AgBS2 (C2/m)

AgBS2 was derived from CuBSe2 (C2/m) by replacing Cu by Ag, then replacing Se by S.

How was it computed?
Our DFT code relaxed the cell in r2SCAN, with our DFT code's soft PAW datasets, plane waves to 500 eV, Gaussian smearing of 0.1 eV. A copy was also relaxed with the hybrid HSE06 (our DFT code), PBEsol (our DFT code) and the machine-learned potential PET-MAD-S 1.6.

Computing times, on virtual CPUs of a shared Intel Xeon server
Method | k-points | One run
r2SCAN (our DFT code) | 6×6×10 | 3 min on 1 CPU
PBEsol (our DFT code) | 6×6×10 | 1.8 min on 1 CPU
TM (VASP) | 6×6×10 | not given
HSE06 (our DFT code) | 5×5×8 | 81 s on 4 CPUs
HISS (our DFT code) | 5×5×8 | 1.8 min on 4 CPUs
PET-MAD-S 1.6 | n/a | under 1 s on 1 CPU
One run is the wall time to compute the 8-atom cell from scratch, at fixed geometry with those k-points, plus any analysis of its bands, orbitals and charges, which differs between methods.

The formation energy's elemental references include the S8 molecule. HSE06 tends to make a metal's bands too wide and its moments too large, so a GGA is often nearer to measurement. The density of states is a broadened average over interpolated bands, and can be 20% or more from the value at the Fermi level itself.

What does the calculation predict?
Property | Method and value
Formation energy (eV/atom) | r2SCAN gives −0.242, HSE06 gives −0.157, PBEsol gives −0.208, PET-MAD-S 1.6 gives −0.281
Volume per atom (Å³) | r2SCAN gives 18.01, HSE06 gives 18.19, PBEsol gives 17.32, PET-MAD-S 1.6 gives 18.37
Bulk modulus (GPa) | PBEsol gives 55, PET-MAD-S 1.6 gives 51
Density of states at E_F (states/eV per atom) | r2SCAN gives 0.33, HSE06 gives 0.24, PBEsol gives 0.32
Shear modulus (GPa) | PBEsol gives 19, PET-MAD-S 1.6 gives 20
Debye temperature from elasticity (K) | PBEsol gives 268, PET-MAD-S 1.6 gives 278
Highest phonon at Γ (cm⁻¹) | r2SCAN gives 926, HSE06 gives 939, PBEsol gives 938, PET-MAD-S 1.6 gives 858

It has no band gap in r2SCAN, and the states at the Fermi level are mainly S p and Ag d. It has none in HSE06 or HISS either.

What is known of its stability?
At 0 K, r2SCAN finds no imaginary vibration at the zone centre.

Where are the atoms?
The crystal is monoclinic, C2/m (No. 12), with a = 10.367 Å, b = 7.481 Å, c = 3.858 Å, β = 105.6°. Its sites are B 4i (0.0462, 0, 0.348); Ag 4e (1/4, 1/4, 0); S 4g (0, 0.197, 0), 4i (0.2350, 0, 0.566).